PbSnSSe (P-6m2)

PbSnSSe was derived from CdSnSSe (P-6m2; itself made from InSe by substitution) by replacing Cd by Pb.

VASP relaxed the cell in PBE+D3(BJ), with PBE PAW potentials (S, Se, Sn_d, Pb_d), a 450 eV cutoff, Gaussian smearing of 0.02 eV. That geometry also served for the hybrid HSE06 (VASP). A copy was also relaxed with the machine-learned potential PET-OMAD-S+D3(BJ).

Computing times, on virtual CPUs of a shared server
Method | k-points | One run
PBE+D3(BJ) (VASP) | 8×8×2 | 3 min on 1 CPU
revTPSS (VASP) | 8×8×2 | 22 min on 1 CPU
HSE06 (VASP) | 4×4×1 | 8.9 min on 1 CPU
PET-OMAD-S+D3(BJ) | n/a | under 1 s on 1 CPU
One run is the wall time to compute the 8-atom cell from scratch, at fixed geometry with those k-points, plus any analysis of its bands, orbitals and charges, which differs between methods.

The cell's proportions changed by 29% as it relaxed. A machine-learned potential finds that this structure, once disturbed, distorts and gains at least 69 meV per atom. The HSE06 k-mesh misses a band edge, which was reached by a step of 0.09 eV along the PBE+D3(BJ) bands. Spin-orbit coupling is left out of the properties listed below, though the crystal holds Pb. The formation energy's elemental references include the S8 molecule.

Property | Method and value
Band gap (eV) | PBE+D3(BJ) gives 0.06, HSE06 gives 0.35
Formation energy (eV/atom) | PBE+D3(BJ) gives −0.301, PET-OMAD-S+D3(BJ) gives −0.249
Volume per atom (Å³) | PBE+D3(BJ) gives 35.46, PET-OMAD-S+D3(BJ) gives 31.30

At 0 K, PET-OMAD-S+D3(BJ) finds a vibration that is very soft or unstable.

The crystal is hexagonal (P-6m2). Its primitive cell in extended XYZ format, in Å:
8
Lattice="3.9337 0 0 -1.9668 3.4067 0 0 0 21.17" pbc="T T T"
S 0 2.271 19.379
S 0 2.271 1.791
Se 0 0 6.95
Se 0 0 14.22
Pb 0 0 3.233
Pb 0 0 17.937
Sn 0 2.271 12.654
Sn 0 2.271 8.516

Sn has 3 Se at 2.76 Å; Pb has 3 S at 2.69 Å.